Relaxed structures: TiTaAl2

One point defect at a time was put into TiTaAl2: Al vacancy (next to 4 Al, 5 Ta and 3 Ti); Ta-on-Al antisite (next to 4 Al, 4 Ta and 4 Ti); Ti vacancy (next to 8 Al, 2 Ta and 2 Ti). The perfect cell has 36 atoms. Its lattice was held, and the atoms relaxed.

A neutral Al vacancy (next to 4 Al, 5 Ta and 3 Ti) in TiTaAl2 (C2/m), 36-atom cell, relaxed in r2SCAN:
35
Lattice="5.9549 -5.994 -0.0002 -5.9549 -5.994 0.0002 3.9701 0 -8.1917" pbc="T T T"
Ta 3.966 -9.981 -8.154
Ta 3.963 -5.994 -8.151
Ta 3.966 -2.007 -8.154
Ti -0.014 -5.994 -8.133
Ti 7.961 -5.994 -8.147
Al 3.964 -8.005 -6.151
Al 5.98 -5.994 -6.154
Al 3.964 -3.983 -6.151
Al 1.97 -9.97 -6.149
Al 0.02 -8.013 -6.149
Al 1.969 -5.994 -6.147
Al 0.02 -3.975 -6.149
Al 1.97 -2.018 -6.149
Ta -0.006 -5.994 -4.156
Ta 3.98 -9.986 -4.14
Ti 1.986 -7.989 -4.078
Ta 5.952 -7.981 -4.081
Ta 3.975 -5.994 -4.134
Ti 7.942 -5.994 -4.14
Ti 1.986 -3.999 -4.078
Ta 5.952 -4.007 -4.081
Ta 3.98 -2.002 -4.14
Al -1.989 -5.994 -2.07
Al 1.991 -10.008 -2.042
Al -0.003 -7.977 -2.046
Al 3.965 -7.981 -2.033
Al 1.982 -5.994 -2.047
Al 5.962 -5.994 -2.007
Al -0.003 -4.011 -2.046
Al 3.965 -4.007 -2.033
Al 1.991 -1.98 -2.042
Ti -1.97 -7.984 -0.019
Ti 1.968 -7.99 -0.012
Ti -1.97 -4.004 -0.019
Ti 1.968 -3.997 -0.012

A neutral Al vacancy (next to 4 Al, 5 Ta and 3 Ti) in TiTaAl2 (C2/m), 36-atom cell, relaxed in LDA:
35
Lattice="5.8691 -5.905 -0.0006 -5.8691 -5.905 0.0006 3.9135 0 -8.0961" pbc="T T T"
Ta 3.908 -9.84 -8.053
Ta 3.906 -5.905 -8.061
Ti 7.846 -5.905 -8.059
Ta 3.908 -1.97 -8.053
Ti -0.01 -5.905 -8.041
Al 1.946 -9.837 -6.08
Al 0.019 -7.881 -6.08
Al 3.903 -7.887 -6.08
Al 1.94 -5.905 -6.077
Al 5.9 -5.905 -6.089
Al 0.019 -3.929 -6.08
Al 3.903 -3.923 -6.08
Al 1.946 -1.973 -6.08
Ta 3.921 -9.841 -4.091
Ta -0.003 -5.905 -4.106
Ta 3.917 -5.905 -4.08
Ti 7.825 -5.905 -4.088
Ta 3.921 -1.968 -4.091
Ti 1.957 -7.873 -4.031
Ta 5.869 -7.865 -4.043
Ti 1.957 -3.937 -4.031
Ta 5.869 -3.945 -4.043
Al 1.963 -9.859 -2.016
Al 0 -7.865 -2.019
Al 3.906 -7.867 -2.009
Al -1.965 -5.905 -2.041
Al 1.954 -5.905 -2.021
Al 5.879 -5.905 -1.986
Al 0 -3.945 -2.019
Al 3.906 -3.943 -2.009
Al 1.963 -1.951 -2.016
Ti -1.939 -7.868 -0.013
Ti 1.938 -7.878 -0.01
Ti -1.939 -3.942 -0.013
Ti 1.938 -3.932 -0.01

A neutral Ta-on-Al antisite (next to 4 Al, 4 Ta and 4 Ti) in TiTaAl2 (C2/m), 36-atom cell, relaxed in r2SCAN:
36
Lattice="5.9549 -5.994 -0.0002 -5.9549 -5.994 0.0002 3.9701 0 -8.1917" pbc="T T T"
Ta 3.961 -9.998 -8.19
Ti 5.951 -7.991 -8.168
Ti 5.951 -3.997 -8.168
Ta 3.961 -1.99 -8.19
Al 0.015 -7.981 -6.155
Al 3.956 -7.983 -6.151
Al 1.994 -5.994 -6.16
Al 5.967 -5.994 -6.154
Al 0.015 -4.007 -6.155
Al 3.956 -4.005 -6.151
Al 1.984 -10.001 -6.146
Al -1.995 -5.994 -6.143
Al 1.984 -1.987 -6.146
Ti 1.991 -7.988 -4.089
Ta 5.95 -7.99 -4.101
Ta 0.02 -5.994 -4.064
Ta 3.97 -5.994 -4.076
Ta -1.985 -3.99 -4.083
Ti 1.991 -4 -4.089
Ta 5.95 -3.998 -4.101
Ta 3.97 -2.004 -4.083
Ti -3.99 -5.994 -4.04
Al 1.982 -9.977 -2.036
Al 0.013 -8.013 -2.037
Al 3.956 -7.991 -2.04
Ta -1.993 -5.994 -2.04
Al 2 -5.994 -2.042
Al 5.956 -5.994 -2.04
Al 0.013 -3.975 -2.037
Al 3.956 -3.996 -2.04
Al 1.982 -2.011 -2.036
Ti -3.989 -5.994 -0.054
Ti -1.976 -8.008 -0.039
Ta 0.012 -5.994 -0.041
Ti 3.977 -5.994 -0.035
Ti -1.976 -3.98 -0.039

A neutral Ta-on-Al antisite (next to 4 Al, 4 Ta and 4 Ti) in TiTaAl2 (C2/m), 36-atom cell, relaxed in LDA:
36
Lattice="5.8691 -5.905 -0.0006 -5.8691 -5.905 0.0006 3.9135 0 -8.0961" pbc="T T T"
Ta 3.905 -9.852 -8.09
Ti 5.865 -7.871 -8.071
Ti 5.865 -3.938 -8.071
Ta 3.905 -1.958 -8.09
Al 1.955 -9.852 -6.075
Al 0.019 -7.862 -6.086
Al 3.896 -7.866 -6.082
Al -1.967 -5.905 -6.068
Al 1.963 -5.905 -6.096
Al 5.886 -5.905 -6.085
Al 0.019 -3.948 -6.086
Al 3.896 -3.944 -6.082
Al 1.955 -1.958 -6.075
Ta 5.866 -7.871 -4.06
Ta 5.866 -3.939 -4.06
Ta -1.957 -7.88 -4.029
Ti 1.962 -7.867 -4.043
Ti -3.932 -5.905 -3.984
Ta 0.023 -5.905 -4.022
Ta 3.909 -5.905 -4.032
Ta -1.957 -3.93 -4.029
Ti 1.962 -3.943 -4.043
Al 1.951 -9.824 -2.01
Al 0.018 -7.896 -2.013
Al 3.896 -7.871 -2.013
Ta -1.964 -5.905 -2.012
Al 1.972 -5.905 -2.015
Al 5.869 -5.905 -2.016
Al 0.018 -3.913 -2.013
Al 3.896 -3.939 -2.013
Al 1.951 -1.986 -2.01
Ti -3.929 -5.905 -0.056
Ti -1.948 -7.89 -0.042
Ta 0.01 -5.905 -0.04
Ti 3.92 -5.905 -0.029
Ti -1.948 -3.92 -0.042

A neutral Ti vacancy (next to 8 Al, 2 Ta and 2 Ti) in TiTaAl2 (C2/m), 36-atom cell, relaxed in r2SCAN:
35
Lattice="5.9549 -5.994 -0.0002 -5.9549 -5.994 0.0002 3.9701 0 -8.1917" pbc="T T T"
Ta 3.959 -9.996 -8.174
Ti 5.971 -7.962 -8.186
Ti 5.971 -4.025 -8.186
Ta 3.959 -1.992 -8.174
Al 1.978 -9.981 -6.156
Al 0.016 -7.992 -6.163
Al 3.968 -7.984 -6.165
Al -2.004 -5.994 -6.182
Al 1.974 -5.994 -6.151
Al 5.954 -5.994 -6.151
Al 0.016 -3.996 -6.163
Al 3.968 -4.004 -6.165
Al 1.978 -2.007 -6.156
Ta 3.971 -10 -4.133
Ti 1.988 -7.982 -4.074
Ta 5.955 -7.987 -4.094
Ti -3.971 -5.994 -4.079
Ta 0.003 -5.994 -4.075
Ta 3.962 -5.994 -4.101
Ti 1.988 -4.006 -4.074
Ta 5.955 -4.001 -4.094
Ta 3.971 -1.988 -4.133
Al 1.988 -9.985 -2.034
Al 0.005 -8.001 -2.03
Al 3.967 -7.994 -2.03
Al -1.999 -5.994 -2.044
Al 2.003 -5.994 -2.031
Al 5.939 -5.994 -2.014
Al 0.005 -3.987 -2.03
Al 3.967 -3.994 -2.03
Al 1.988 -2.003 -2.034
Ti -1.98 -7.999 -0.007
Ti -3.986 -5.994 -0.006
Ta 0.004 -5.994 -0.018
Ti -1.98 -3.989 -0.007

A neutral Ti vacancy (next to 8 Al, 2 Ta and 2 Ti) in TiTaAl2 (C2/m), 36-atom cell, relaxed in LDA:
35
Lattice="5.8691 -5.905 -0.0006 -5.8691 -5.905 0.0006 3.9135 0 -8.0961" pbc="T T T"
Ta 3.901 -9.847 -8.081
Ti 5.887 -7.843 -8.093
Ti 5.887 -3.967 -8.093
Ta 3.901 -1.963 -8.081
Al 1.947 -9.835 -6.088
Al 0.019 -7.875 -6.093
Al 3.909 -7.866 -6.094
Al -1.983 -5.905 -6.115
Al 1.946 -5.905 -6.082
Al 5.879 -5.905 -6.084
Al 0.019 -3.935 -6.093
Al 3.909 -3.944 -6.094
Al 1.947 -1.975 -6.088
Ta 3.912 -9.854 -4.083
Ta 3.912 -1.956 -4.083
Ti 1.961 -7.862 -4.024
Ta 5.869 -7.868 -4.046
Ti -3.913 -5.905 -4.033
Ta 0.007 -5.905 -4.033
Ta 3.903 -5.905 -4.05
Ti 1.961 -3.948 -4.024
Ta 5.869 -3.942 -4.046
Al 1.961 -9.837 -2.009
Al 0.007 -7.881 -2.006
Al 3.907 -7.873 -2.001
Al -1.973 -5.905 -2.018
Al 1.979 -5.905 -2
Al 5.853 -5.905 -1.988
Al 0.007 -3.929 -2.006
Al 3.907 -3.937 -2.001
Al 1.961 -1.973 -2.009
Ti -1.952 -7.878 -0.007
Ti -3.928 -5.905 -0.004
Ta 0.003 -5.905 -0.016
Ti -1.952 -3.932 -0.007
